Relaxed structures: Ag3AsS4

In Ag3AsS4, one S atom in 16 (site 1 of 3) was replaced by Se, Br or Te. All runs used one cell of 32 atoms, in which the atoms and the lattice relaxed.

Ag3AsS4 (Pmn21), relaxed in r2SCAN+D4:
{"group": "Pmn2_1", "cell": {"a": 7.701, "b": 7.055, "c": 6.457}, "sites": [["Ag", "2a", 0, 0.1614, 0.9686], ["Ag", "4b", 0.2123, 0.2932, 0.5555], ["As", "2a", 0, 0.8039, 0.5335], ["S", "2a", 0, 0.0804, 0.3789], ["S", "2a", 0, 0.8143, 0.8714], ["S", "4b", 0.229, 0.6425, 0.4329]]}

Se substituting for S (site 1 of 3) in Ag3AsS4 (Pmn21), 1 in 16, relaxed in HSE06:
32
Lattice="0 7.0172 -6.6646 0 -7.0397 -6.6884 -7.9269 -0.0113 -6.6765" pbc="T T T"
S -3.949 0.727 -13.982
S -5.766 -2.351 -13.855
As -3.964 -1.302 -13.174
Ag -5.867 -4.83 -13.069
Ag -5.844 2.188 -13.076
S -3.974 -1.301 -10.996
S -3.953 5.727 -10.984
Se 0 -0.859 -10.681
S -6.123 2.3 -10.551
S -6.134 -4.675 -10.541
S -1.792 2.354 -10.529
Ag -3.993 -6.019 -9.901
Ag -3.933 1.01 -9.889
As 0 1.3 -9.824
Ag -1.996 -2.309 -9.699
Ag -6.027 -2.22 -9.737
Ag -5.931 4.719 -9.687
Ag -1.9 4.809 -9.726
S 0 -5.718 -7.678
S 0 1.335 -7.643
S -3.978 0.739 -7.305
S -5.738 -2.365 -7.212
S -2.16 -2.339 -7.179
S -2.189 4.664 -7.2
Ag 0 5.986 -6.674
Ag 0 -0.989 -6.558
As -3.963 -1.291 -6.498
Ag -2.06 -4.819 -6.393
Ag -2.083 2.199 -6.399
S 0 -0.751 -3.964
S -1.804 2.311 -3.875
As 0 1.282 -3.169

Se substituting for S (site 1 of 3) in Ag3AsS4 (Pmn21), 1 in 16, relaxed in PBEsol:
32
Lattice="0 6.9023 -6.5393 0 -6.9204 -6.5584 -7.7415 -0.0091 -6.5489" pbc="T T T"
S -3.837 0.779 -13.762
S -5.695 -2.338 -13.612
As -3.875 -1.263 -12.912
Ag -5.726 -4.724 -12.805
Ag -5.681 2.131 -12.803
S -3.914 -1.266 -10.706
S -3.827 5.646 -10.696
Se 0 -0.896 -10.555
S -5.917 2.311 -10.355
S -5.936 -4.555 -10.348
S -1.806 2.356 -10.338
Ag -3.903 -5.884 -9.733
Ag -3.838 1.027 -9.724
As 0 1.259 -9.631
Ag -5.941 -2.188 -9.518
Ag -1.958 -2.247 -9.514
Ag -5.784 4.664 -9.504
Ag -1.801 4.723 -9.508
S 0 -5.641 -7.45
S 0 1.315 -7.422
S -3.905 0.788 -7.213
S -5.649 -2.386 -7.074
S -2.046 -2.329 -7.063
S -2.092 4.525 -7.064
Ag 0 5.822 -6.644
Ag 0 -0.99 -6.465
As -3.866 -1.254 -6.363
Ag -2.015 -4.715 -6.256
Ag -2.06 2.14 -6.255
S 0 -0.782 -3.95
S -1.825 2.32 -3.806
As 0 1.261 -3.1

Se substituting for S (site 1 of 3) in Ag3AsS4 (Pmn21), 1 in 16, relaxed in r2SCAN:
32
Lattice="0 7.0419 -6.6007 0 -7.0432 -6.6017 -7.8084 -0.0006 -6.6012" pbc="T T T"
S -3.85 0.685 -13.891
S -5.725 -2.382 -13.697
S -5.637 4.552 -13.674
As -3.919 -1.32 -12.998
Ag -5.735 -4.833 -12.886
Ag -5.655 2.085 -12.852
S -3.974 -1.301 -10.811
S -3.835 5.741 -10.811
Se 0 -0.754 -10.711
S -6.02 -4.583 -10.389
S -1.803 -4.631 -10.385
S -6.006 2.412 -10.384
S -1.788 2.459 -10.388
Ag -3.945 -5.973 -9.889
Ag -3.863 1.069 -9.888
As 0 1.355 -9.707
Ag -1.897 -2.176 -9.585
Ag -5.912 4.867 -9.584
Ag -6.106 -2.149 -9.525
Ag -1.702 4.894 -9.525
S 0 -5.777 -7.521
S 0 1.393 -7.514
S -3.959 0.686 -7.29
S -2.084 -2.381 -7.096
S -2.172 4.553 -7.072
Ag 0 5.845 -6.874
Ag 0 -0.978 -6.605
As -3.89 -1.319 -6.396
Ag -2.073 -4.832 -6.284
Ag -2.153 2.086 -6.251
S 0 -0.663 -4.015
As 0 1.341 -3.107

Se substituting for S (site 1 of 3) in Ag3AsS4 (Pmn21), 1 in 16, relaxed in r2SCAN+D4:
32
Lattice="0 7.0818 -6.4615 0 -7.0995 -6.4792 -7.7016 -0.0089 -6.4703" pbc="T T T"
Ag -5.997 -2.149 -15.785
S -3.828 0.545 -13.717
S -5.581 4.512 -13.369
S -5.639 -2.534 -13.341
As -3.858 -1.405 -12.713
Ag -5.501 -5.018 -12.583
Ag -5.46 2.043 -12.572
Ag -2.201 2.073 -12.574
Se 0 -0.643 -10.572
S -3.869 -1.312 -10.531
S -3.833 5.778 -10.522
S -1.774 -4.585 -10.146
S -5.937 -4.536 -10.137
S -5.928 2.506 -10.137
S -1.764 2.555 -10.128
Ag -3.879 -5.955 -9.918
Ag -3.822 1.136 -9.909
As 0 1.417 -9.471
Ag -6.082 -2.078 -9.34
Ag -1.704 -2.14 -9.315
Ag -1.62 5.013 -9.332
S 0 -5.817 -7.317
S 0 1.359 -7.285
S -3.873 0.554 -7.246
S -2.063 -2.525 -6.871
S -2.121 4.521 -6.898
Ag 0 5.868 -6.846
Ag 0 -1.091 -6.683
As -3.844 -1.396 -6.243
Ag -2.241 2.052 -6.101
S 0 -0.559 -4.022
As 0 1.392 -3.02

Br substituting for S (site 1 of 3) in Ag3AsS4 (Pmn21), 1 in 16, spin-polarized, relaxed in HSE06:
32
Lattice="0 7.047 -6.5776 0 -7.2125 -6.752 -7.9148 -0.0827 -6.6648" pbc="T T T"
S -3.87 0.6 -13.961
S -5.814 -2.415 -13.826
As -3.954 -1.435 -13.172
Ag -5.939 -4.95 -13.128
Ag -5.741 2.021 -12.998
S -3.906 -1.374 -10.989
S -4.009 5.756 -10.902
Br 0 -1.328 -10.773
S -6.113 -4.743 -10.588
S -6.097 2.131 -10.487
S -1.802 2.387 -10.501
Ag -4.093 -6.197 -9.951
Ag -3.822 0.933 -9.864
Ag -5.944 -2.305 -9.76
Ag -2.162 -2.665 -9.651
As 0 1.343 -9.739
Ag -1.971 4.825 -9.673
Ag -5.753 4.465 -9.564
S 0 -6.01 -7.685
S 0 1.538 -7.545
S -4.045 0.683 -7.296
S -5.65 -2.535 -7.244
S -2.101 -2.332 -7.161
S -2.264 4.594 -7.157
Ag 0 5.782 -6.795
Ag 0 -0.826 -6.553
Ag -1.976 -4.867 -6.463
As -3.96 -1.352 -6.507
Ag -2.174 2.104 -6.333
S 0 -0.814 -3.939
S -1.817 2.214 -3.822
As 0 1.21 -3.119

Br substituting for S (site 1 of 3) in Ag3AsS4 (Pmn21), 1 in 16, spin-polarized, relaxed in PBEsol:
32
Lattice="0 6.8093 -6.4951 0 -6.9336 -6.6293 -7.7345 -0.0622 -6.5622" pbc="T T T"
S -5.848 -2.223 -13.7
S -3.698 0.727 -13.732
As -3.913 -1.329 -12.968
Ag -6.007 -4.611 -12.903
Ag -5.616 1.788 -12.636
Br 0 -1.284 -11.008
S -3.998 -1.364 -10.751
S -3.736 5.508 -10.684
S -5.959 -4.598 -10.428
S -1.776 2.274 -10.361
S -1.872 -4.7 -10.297
S -5.863 2.171 -10.23
Ag -4.047 -6.019 -9.723
Ag -3.687 0.852 -9.656
Ag -2.057 -2.291 -9.57
Ag -6.056 -2.26 -9.483
As 0 1.163 -9.515
Ag -5.677 4.58 -9.503
Ag -1.678 4.611 -9.416
S 0 -5.937 -7.483
S 0 1.834 -7.339
S -4.037 0.789 -7.17
S -5.427 -2.617 -7.126
S -1.887 -2.161 -7.137
S -2.308 4.255 -7.059
Ag 0 5.265 -7.068
Ag 0 -0.528 -6.525
As -3.822 -1.267 -6.406
Ag -1.728 -4.549 -6.341
Ag -2.118 1.85 -6.074
S 0 -0.774 -4.015
As 0 1.232 -3.046

Br substituting for S (site 1 of 3) in Ag3AsS4 (Pmn21), 1 in 16, spin-polarized, relaxed in r2SCAN:
32
Lattice="0 6.9586 -6.5681 0 -7.1085 -6.7278 -7.8178 -0.075 -6.6479" pbc="T T T"
S -3.754 0.619 -13.93
S -5.858 -2.319 -13.828
Ag -6.01 -4.795 -13.09
As -3.943 -1.414 -13.138
Ag -5.633 1.824 -12.819
Br 0 -1.249 -11.056
S -3.972 -1.391 -10.941
S -3.846 5.642 -10.861
S -6.033 -4.685 -10.563
S -1.785 2.348 -10.483
S -5.987 2.198 -10.376
Ag -4.062 -6.139 -9.912
Ag -3.756 0.894 -9.832
Ag -2.069 -2.417 -9.654
As 0 1.292 -9.657
Ag -6.044 -2.281 -9.632
Ag -5.749 4.617 -9.574
Ag -1.773 4.752 -9.553
S 0 -6.071 -7.63
S 0 1.767 -7.468
S -4.064 0.694 -7.282
S -5.481 -2.656 -7.212
S -1.959 -2.244 -7.18
S -2.337 4.377 -7.132
Ag 0 5.412 -7.092
Ag 0 -0.603 -6.59
As -3.875 -1.339 -6.49
Ag -1.808 -4.72 -6.442
Ag -2.185 1.899 -6.171
S 0 -0.756 -4.018
S -1.83 2.273 -3.728
As 0 1.24 -3.083

Br substituting for S (site 1 of 3) in Ag3AsS4 (Pmn21), 1 in 16, spin-polarized, relaxed in r2SCAN+D4:
32
Lattice="0 6.8667 -6.5365 0 -7.0302 -6.7122 -7.7656 -0.0818 -6.6243" pbc="T T T"
S -3.723 0.619 -13.873
S -5.869 -2.277 -13.785
Ag -6.028 -4.738 -13.057
As -3.934 -1.411 -13.099
Ag -5.613 1.739 -12.712
Br 0 -1.214 -11.119
S -3.959 -1.419 -10.907
S -3.806 5.53 -10.819
S -5.993 -4.665 -10.541
S -1.773 2.283 -10.453
S -1.825 -4.761 -10.387
S -5.941 2.187 -10.299
Ag -4.032 -6.104 -9.874
Ag -3.734 0.844 -9.786
Ag -6.035 -2.276 -9.599
Ag -2.006 -2.323 -9.622
As 0 1.24 -9.596
Ag -5.759 4.626 -9.534
Ag -1.731 4.672 -9.511
S 0 -6.08 -7.601
S 0 1.863 -7.438
S -5.387 -2.681 -7.214
S -1.897 -2.195 -7.16
S -4.043 0.701 -7.249
S -2.378 4.268 -7.126
Ag 0 5.202 -7.098
Ag 0 -0.501 -6.576
As -3.832 -1.329 -6.475
Ag -1.738 -4.656 -6.432
Ag -2.153 1.82 -6.088
S 0 -0.743 -4.029
As 0 1.228 -3.052

Te substituting for S (site 1 of 3) in Ag3AsS4 (Pmn21), 1 in 16, relaxed in HSE06:
32
Lattice="0 7.0445 -6.6709 0 -7.0963 -6.7256 -7.9544 -0.0259 -6.6982" pbc="T T T"
S -3.946 0.697 -14.023
S -5.792 -2.381 -13.877
As -3.981 -1.336 -13.213
Ag -5.896 -4.886 -13.112
Ag -5.836 2.168 -13.121
S -4.006 -1.304 -11.034
S -3.949 5.766 -11.007
Te 0 -1.014 -10.749
S -6.16 -4.677 -10.575
S -6.13 2.254 -10.595
S -1.794 2.393 -10.547
Ag -4.057 -6.073 -9.938
Ag -3.897 0.998 -9.91
Ag -6.057 -2.226 -9.775
As 0 1.344 -9.827
Ag -2.119 -2.439 -9.693
Ag -5.835 4.631 -9.666
Ag -1.897 4.844 -9.748
S 0 -5.764 -7.734
S 0 1.391 -7.643
S -5.725 -2.408 -7.253
S -4.009 0.723 -7.325
S -2.163 -2.355 -7.179
S -2.23 4.663 -7.225
Ag 0 5.998 -6.799
Ag 0 -0.959 -6.596
As -3.974 -1.31 -6.515
Ag -2.058 -4.86 -6.414
Ag -2.118 2.194 -6.423
S 0 -0.75 -3.983
S -1.824 2.279 -3.897
As 0 1.285 -3.189

Te substituting for S (site 1 of 3) in Ag3AsS4 (Pmn21), 1 in 16, relaxed in PBEsol:
32
Lattice="0 6.9596 -6.5323 0 -6.9752 -6.5481 -7.7284 -0.0078 -6.5402" pbc="T T T"
S -3.748 0.76 -13.721
S -5.721 -2.316 -13.603
S -5.544 4.433 -13.574
As -3.886 -1.278 -12.869
Ag -5.807 -4.696 -12.778
Ag -5.602 2.034 -12.712
Te 0 -0.931 -10.753
S -4.021 -1.282 -10.665
S -3.708 5.685 -10.657
S -1.862 -4.629 -10.293
S -5.922 -4.519 -10.302
S -5.867 2.339 -10.285
S -1.807 2.448 -10.294
Ag -3.968 -5.965 -9.705
Ag -3.761 1.002 -9.697
As 0 1.344 -9.595
Ag -2.023 -2.226 -9.513
Ag -5.705 4.741 -9.505
Ag -6.127 -2.16 -9.427
Ag -1.601 4.807 -9.419
S 0 -5.802 -7.424
S 0 1.464 -7.376
S -3.98 0.768 -7.181
S -2.008 -2.308 -7.063
S -2.185 4.441 -7.034
Ag 0 5.644 -7.016
Ag 0 -0.888 -6.551
As -3.843 -1.27 -6.328
Ag -1.921 -4.688 -6.237
Ag -2.126 2.042 -6.172
S 0 -0.68 -4.021
As 0 1.334 -3.084

Te substituting for S (site 1 of 3) in Ag3AsS4 (Pmn21), 1 in 16, relaxed in r2SCAN:
32
Lattice="0 7.0669 -6.6143 0 -7.0922 -6.6405 -7.8261 -0.0127 -6.6274" pbc="T T T"
S -3.823 0.666 -13.924
S -5.759 -2.384 -13.742
As -3.937 -1.345 -13.043
Ag -5.802 -4.85 -12.942
Ag -5.645 2.046 -12.889
S -4.035 -1.308 -10.858
Te 0 -0.889 -10.834
S -3.791 5.771 -10.845
S -6.033 -4.581 -10.428
S -5.995 2.371 -10.422
S -1.793 2.499 -10.415
Ag -4.011 -6.041 -9.903
Ag -3.816 1.039 -9.89
As 0 1.403 -9.718
Ag -2.021 -2.27 -9.606
Ag -5.805 4.81 -9.593
Ag -6.173 -2.156 -9.547
Ag -1.653 4.923 -9.534
S 0 -5.86 -7.58
S 0 1.473 -7.52
S -4.003 0.679 -7.297
S -5.598 -2.549 -7.117
S -2.067 -2.372 -7.115
S -2.228 4.531 -7.104
Ag 0 5.782 -7.054
Ag 0 -0.915 -6.646
As -3.889 -1.332 -6.416
Ag -2.024 -4.838 -6.315
Ag -2.181 2.058 -6.262
S 0 -0.645 -4.049
S -1.831 2.384 -3.795
As 0 1.356 -3.127

Te substituting for S (site 1 of 3) in Ag3AsS4 (Pmn21), 1 in 16, relaxed in r2SCAN+D4:
32
Lattice="0 7.0471 -6.5399 0 -7.0982 -6.5927 -7.7511 -0.0255 -6.5663" pbc="T T T"
S -3.789 0.589 -13.851
S -5.719 -2.448 -13.589
S -5.551 4.456 -13.578
As -3.902 -1.395 -12.92
Ag -5.677 -4.922 -12.819
Ag -5.534 1.989 -12.755
Ag -2.074 2.151 -12.792
Te 0 -0.867 -10.757
S -3.992 -1.324 -10.739
S -3.759 5.749 -10.712
S -1.814 -4.684 -10.34
S -5.973 -4.558 -10.331
S -5.937 2.388 -10.314
S -1.778 2.515 -10.304
Ag -3.966 -6.019 -9.916
Ag -3.785 1.054 -9.89
As 0 1.404 -9.612
Ag -1.972 -2.265 -9.496
Ag -6.135 -2.147 -9.451
Ag -5.779 4.808 -9.47
Ag -1.616 4.925 -9.424
S 0 -5.868 -7.495
S 0 1.469 -7.419
S -3.962 0.615 -7.285
S -2.032 -2.423 -7.023
S -2.2 4.482 -7.012
Ag 0 5.756 -7
Ag 0 -0.931 -6.625
As -3.849 -1.369 -6.354
Ag -2.217 2.014 -6.188
S 0 -0.615 -4.031
As 0 1.366 -3.082
